Relaxed structures: Hf4CN2

In Hf4CN2, one N atom in 10 was replaced by B, O or S. All runs used one cell of 35 atoms, in which the atoms and the lattice relaxed.

Hf4CN2 (I4/mmm), relaxed in r2SCAN:
{"group": "I4/mmm", "cell": {"a": 4.531, "c": 9.244}, "sites": [["C", "2b", 0, 0, 0.5], ["Hf", "4c", 0, 0.5, 0], ["Hf", "4e", 0, 0, 0.2617], ["N", "4d", 0, 0.5, 0.25]]}

B substituting for N in Hf4CN2 (I4/mmm), 1 in 10, relaxed in r2SCAN:
{"group": "I-4", "cell": {"a": 10.181, "c": 9.263}, "sites": [["B", "2c", 0, 0.5, 0.25], ["C", "2a", 0, 0, 0], ["C", "8g", 0.101, 0.2982, 0.5014], ["Hf", "4e", 0, 0, 0.2374], ["Hf", "4f", 0, 0.5, 0.5029], ["Hf", "8g", 0.0998, 0.7987, 0.499], ["Hf", "8g", 0.0998, 0.7998, 0.0006], ["Hf", "8g", 0.1005, 0.3001, 0.7382], ["Hf", "8g", 0.1012, 0.2974, 0.2612], ["N", "2d", 0, 0.5, 0.75], ["N", "8g", 0.098, 0.7994, 0.7492], ["N", "8g", 0.1015, 0.8029, 0.2501]]}

B substituting for N in Hf4CN2 (I4/mmm), 1 in 10, relaxed in LDA:
{"group": "I-4", "cell": {"a": 10.046, "c": 9.119}, "sites": [["B", "2c", 0, 0.5, 0.25], ["C", "2a", 0, 0, 0], ["C", "8g", 0.101, 0.2984, 0.5011], ["Hf", "4e", 0, 0, 0.238], ["Hf", "4f", 0, 0.5, 0.5041], ["Hf", "8g", 0.0992, 0.7994, 0.0007], ["Hf", "8g", 0.0997, 0.7985, 0.4989], ["Hf", "8g", 0.1007, 0.2999, 0.7388], ["Hf", "8g", 0.1015, 0.2967, 0.2609], ["N", "2d", 0, 0.5, 0.75], ["N", "8g", 0.0981, 0.7994, 0.7492], ["N", "8g", 0.101, 0.8023, 0.2501]]}

O substituting for N in Hf4CN2 (I4/mmm), 1 in 10, relaxed in r2SCAN:
{"group": "I-4", "cell": {"a": 10.133, "c": 9.245}, "sites": [["C", "2a", 0, 0, 0], ["C", "8g", 0.0996, 0.3008, 0.4994], ["Hf", "4e", 0, 0, 0.2388], ["Hf", "4f", 0, 0.5, 0.5052], ["Hf", "8g", 0.0981, 0.7989, 0.0005], ["Hf", "8g", 0.0995, 0.2988, 0.7383], ["Hf", "8g", 0.1005, 0.799, 0.4993], ["Hf", "8g", 0.1023, 0.2955, 0.2622], ["N", "2d", 0, 0.5, 0.75], ["N", "8g", 0.0988, 0.7985, 0.2498], ["N", "8g", 0.1004, 0.8, 0.7496], ["O", "2c", 0, 0.5, 0.25]]}

O substituting for N in Hf4CN2 (I4/mmm), 1 in 10, relaxed in LDA:
{"group": "I-4", "cell": {"a": 10.005, "c": 9.09}, "sites": [["C", "2a", 0, 0, 0], ["C", "8g", 0.0997, 0.3006, 0.4996], ["Hf", "4e", 0, 0, 0.2393], ["Hf", "4f", 0, 0.5, 0.5042], ["Hf", "8g", 0.0984, 0.799, 0.0005], ["Hf", "8g", 0.0996, 0.2989, 0.739], ["Hf", "8g", 0.1004, 0.7991, 0.4994], ["Hf", "8g", 0.102, 0.2959, 0.2615], ["N", "2d", 0, 0.5, 0.75], ["N", "8g", 0.099, 0.7988, 0.2498], ["N", "8g", 0.1004, 0.7999, 0.7497], ["O", "2c", 0, 0.5, 0.25]]}

S substituting for N in Hf4CN2 (I4/mmm), 1 in 10, relaxed in r2SCAN:
{"group": "I-4", "cell": {"a": 10.226, "c": 9.312}, "sites": [["C", "2a", 0, 0, 0], ["C", "8g", 0.1014, 0.2986, 0.5014], ["Hf", "4e", 0, 0, 0.2372], ["Hf", "4f", 0, 0.5, 0.5129], ["Hf", "8g", 0.0976, 0.7994, 0.0006], ["Hf", "8g", 0.0988, 0.799, 0.4979], ["Hf", "8g", 0.0995, 0.2984, 0.7378], ["Hf", "8g", 0.107, 0.2856, 0.2649], ["N", "2d", 0, 0.5, 0.75], ["N", "8g", 0.0961, 0.7984, 0.7489], ["N", "8g", 0.0999, 0.8002, 0.2498], ["S", "2c", 0, 0.5, 0.25]]}

S substituting for N in Hf4CN2 (I4/mmm), 1 in 10, relaxed in LDA:
{"group": "I-4", "cell": {"a": 10.093, "c": 9.165}, "sites": [["C", "2a", 0, 0, 0], ["C", "8g", 0.1015, 0.2986, 0.5015], ["Hf", "4e", 0, 0, 0.2378], ["Hf", "4f", 0, 0.5, 0.5128], ["Hf", "8g", 0.0973, 0.7992, 0.0006], ["Hf", "8g", 0.0987, 0.7988, 0.4981], ["Hf", "8g", 0.1, 0.2985, 0.7384], ["Hf", "8g", 0.1068, 0.2859, 0.2644], ["N", "2d", 0, 0.5, 0.75], ["N", "8g", 0.0958, 0.7983, 0.7491], ["N", "8g", 0.0998, 0.8001, 0.2498], ["S", "2c", 0, 0.5, 0.25]]}
